Relaxed structures: GeS2

In GeS2, one Ge atom in 12 (site 1 of 2) was replaced by Si, In or Bi. All runs used one cell of 36 atoms, in which the atoms and the lattice relaxed.

Si substituting for Ge (site 1 of 2) in GeS2 (Fdd2), 1 in 12, relaxed in r2SCAN:
36
Lattice="0 0 -8.0019 11.1147 0.0125 0 -5.5703 -11.3008 0" pbc="T T T"
S 6.52 -6.152 -7.279
S -0.975 -5.137 -7.279
S 6.018 -9.63 -6.669
S -0.473 -1.658 -6.669
S 0.911 -8.348 -6.168
S 4.633 -2.94 -6.168
Ge -2.785 -5.65 -6.085
Ge -1.269 -8.766 -6.012
Ge 6.813 -2.523 -6.012
S -1.757 -10.797 -5.233
S 7.301 -0.492 -5.233
S -2.313 -7.317 -4.68
S 7.858 -3.971 -4.68
S 3.691 -8.56 -4.149
S 1.854 -2.729 -4.149
Si 5.557 0.006 -4.097
Ge 1.497 -8.209 -4.024
Ge 4.047 -3.079 -4.024
S 0.954 -6.192 -3.256
S 4.591 -5.096 -3.256
S 0.48 -9.719 -2.731
S 5.065 -1.569 -2.731
S 6.466 -8.376 -2.147
Ge 2.772 -5.644 -2.085
S -0.921 -2.913 -2.147
Ge 4.275 -8.752 -2.007
Ge 1.269 -2.537 -2.007
S 3.732 -10.777 -1.27
S 1.812 -0.511 -1.27
S 3.265 -7.291 -0.669
S 2.28 -3.997 -0.669
S -1.876 -8.599 -0.146
S 7.42 -2.69 -0.146
Ge 0 0 -0.077
Ge 7.051 -8.185 -0.006
Ge -1.507 -3.103 -0.006

Si substituting for Ge (site 1 of 2) in GeS2 (Fdd2), 1 in 12, relaxed in PBEsol:
36
Lattice="0 0 -8.0537 10.9396 0.0112 0 -5.4813 -11.2265 0" pbc="T T T"
Ge 6.93 -8.114 -8.05
Ge -1.472 -3.101 -8.05
S 6.375 -6.078 -7.336
S -0.916 -5.137 -7.336
S 5.881 -9.558 -6.718
S -0.423 -1.657 -6.718
S 0.928 -8.308 -6.196
S 4.531 -2.907 -6.196
Ge -2.741 -5.613 -6.139
Ge -1.256 -8.724 -6.04
Ge 6.714 -2.491 -6.04
S -1.769 -10.759 -5.276
S 7.227 -0.456 -5.276
S -2.308 -7.278 -4.708
S 7.766 -3.937 -4.708
S 3.666 -8.481 -4.163
S 1.792 -2.734 -4.163
Si 5.47 0.006 -4.14
Ge 1.468 -8.14 -4.042
Ge 3.99 -3.075 -4.042
S 0.897 -6.122 -3.288
S 4.561 -5.093 -3.288
S 0.448 -9.653 -2.748
S 5.01 -1.563 -2.748
S 6.397 -8.337 -2.149
Ge 2.729 -5.608 -2.114
S -0.938 -2.879 -2.149
Ge 4.202 -8.71 -2.012
Ge 1.256 -2.505 -2.012
S 3.634 -10.743 -1.301
S 1.824 -0.473 -1.301
S 3.188 -7.25 -0.671
S 2.271 -3.965 -0.671
S -1.819 -8.528 -0.133
S 7.277 -2.687 -0.133
Ge 0 0 -0.101

In substituting for Ge (site 1 of 2) in GeS2 (Fdd2), 1 in 12, spin-polarized, relaxed in r2SCAN:
36
Lattice="0 0 -7.1966 11.7026 0.0212 0 -5.874 -11.4897 0" pbc="T T T"
S 6.901 -6.26 -6.54
S -1.072 -5.208 -6.54
S 6.344 -9.768 -5.879
S -0.515 -1.7 -5.879
S 0.697 -8.663 -5.669
S 5.131 -2.806 -5.669
Ge -1.513 -8.916 -5.418
Ge -2.937 -5.745 -5.43
Ge 7.341 -2.552 -5.418
S -2.091 -10.878 -4.649
S 7.919 -0.591 -4.649
S 3.63 -8.682 -3.958
S -2.346 -7.373 -4.031
S 8.174 -4.096 -4.031
S 2.198 -2.787 -3.958
Ge 1.453 -8.294 -3.594
Ge 4.375 -3.174 -3.594
In 5.851 0.011 -3.438
S 1.087 -6.162 -3.071
S 4.742 -5.307 -3.071
S 6.566 -8.519 -2.169
S -0.738 -2.95 -2.169
S 0.655 -9.576 -2.011
S 5.174 -1.892 -2.011
Ge 4.386 -8.873 -1.875
Ge 2.914 -5.734 -1.865
Ge 1.442 -2.595 -1.875
S 3.968 -10.947 -1.169
S 1.861 -0.521 -1.169
S 3.433 -7.41 -0.476
S 2.395 -4.059 -0.476
S -2.203 -8.677 -0.339
S 8.031 -2.791 -0.339
Ge 7.318 -8.32 -0.08
Ge -1.489 -3.148 -0.08
Ge 0 0 -0.042

In substituting for Ge (site 1 of 2) in GeS2 (Fdd2), 1 in 12, spin-polarized, relaxed in PBEsol:
36
Lattice="0 0 -7.0764 11.5989 0.0266 0 -5.8275 -11.3784 0" pbc="T T T"
S 6.798 -6.147 -6.438
S -1.026 -5.205 -6.438
S 6.261 -9.644 -5.733
S -0.49 -1.708 -5.733
S 0.673 -8.608 -5.607
S 5.098 -2.744 -5.607
Ge -1.536 -8.865 -5.336
Ge -2.914 -5.689 -5.336
Ge 7.307 -2.487 -5.336
S -2.105 -10.842 -4.59
S 7.877 -0.509 -4.59
S 3.569 -8.592 -3.932
S -2.354 -7.328 -3.924
S 8.125 -4.023 -3.924
S 2.203 -2.76 -3.932
Ge 1.397 -8.196 -3.526
Ge 4.374 -3.156 -3.526
In 5.799 0.013 -3.359
S 1.037 -6.049 -3.04
S 4.735 -5.303 -3.04
S 6.482 -8.452 -2.175
S -0.71 -2.9 -2.175
S 0.62 -9.467 -1.916
S 5.152 -1.884 -1.916
Ge 4.306 -8.81 -1.843
Ge 2.886 -5.676 -1.84
Ge 1.466 -2.542 -1.843
S 3.88 -10.883 -1.134
S 1.891 -0.469 -1.134
S -2.197 -8.576 -0.382
S 3.362 -7.352 -0.429
S 2.41 -4 -0.429
S 7.969 -2.776 -0.382
Ge 7.222 -8.212 -0.086
Ge -1.451 -3.14 -0.086
Ge 0 0 -0.028

Bi substituting for Ge (site 1 of 2) in GeS2 (Fdd2), 1 in 12, spin-polarized, relaxed in r2SCAN:
36
Lattice="0 0 -7.1639 11.7349 -0.1383 0 -5.7162 -11.5003 0" pbc="T T T"
S 7.007 -6.422 -6.499
S -0.988 -5.217 -6.499
S 6.513 -9.938 -5.877
S -0.494 -1.7 -5.877
S 0.718 -8.919 -5.558
S 5.3 -2.72 -5.558
Ge -1.532 -8.924 -5.368
Ge -2.858 -5.75 -5.398
Ge 7.551 -2.714 -5.368
S -2.272 -10.821 -4.562
S 8.291 -0.818 -4.562
S -2.243 -7.341 -3.98
S 8.261 -4.297 -3.98
S 3.72 -8.773 -3.947
S 2.298 -2.866 -3.947
Bi 5.867 -0.069 -3.75
Ge 1.553 -8.402 -3.525
Ge 4.465 -3.236 -3.525
S 1.167 -6.278 -3.03
S 4.851 -5.361 -3.03
S 6.679 -8.642 -2.194
S -0.66 -2.997 -2.194
S 0.773 -9.777 -1.994
S 5.245 -1.861 -1.994
Ge 4.502 -8.997 -1.873
Ge 1.517 -2.641 -1.873
Ge 3.009 -5.819 -1.85
S 4.138 -11.089 -1.173
S 1.881 -0.55 -1.173
S 3.539 -7.521 -0.478
S 2.48 -4.118 -0.478
S -2.105 -8.621 -0.343
S 8.124 -3.017 -0.343
Ge 7.443 -8.457 -0.113
Ge -1.424 -3.182 -0.113
Ge 0 0 -0.091

Bi substituting for Ge (site 1 of 2) in GeS2 (Fdd2), 1 in 12, spin-polarized, relaxed in PBEsol:
36
Lattice="0 0 -7.044 11.6204 -0.1386 0 -5.6593 -11.4196 0" pbc="T T T"
S 6.903 -6.35 -6.397
S -0.941 -5.208 -6.397
S 6.474 -9.867 -5.727
S -0.512 -1.691 -5.727
S 0.703 -8.933 -5.477
S 5.258 -2.625 -5.477
Ge -1.548 -8.89 -5.278
Ge -2.83 -5.71 -5.307
Ge 7.509 -2.668 -5.278
S -2.308 -10.786 -4.492
S 8.269 -0.772 -4.492
S 3.681 -8.693 -3.927
S -2.222 -7.299 -3.871
S 8.183 -4.259 -3.871
S 2.28 -2.865 -3.927
Bi 5.81 -0.069 -3.707
Ge 1.518 -8.344 -3.452
Ge 4.443 -3.214 -3.452
S 1.118 -6.205 -3.011
S 4.844 -5.353 -3.011
S 6.614 -8.619 -2.201
S -0.652 -2.939 -2.201
S 0.784 -9.723 -1.901
S 5.177 -1.835 -1.901
Ge 4.437 -8.95 -1.849
Ge 2.981 -5.779 -1.843
Ge 1.524 -2.608 -1.849
S 4.05 -11.032 -1.125
S 1.911 -0.526 -1.125
S -2.07 -8.527 -0.377
S 3.483 -7.475 -0.447
S 2.478 -4.083 -0.447
S 8.031 -3.031 -0.377
Ge 7.363 -8.386 -0.12
Ge -1.402 -3.172 -0.12
Ge 0 0 -0.081
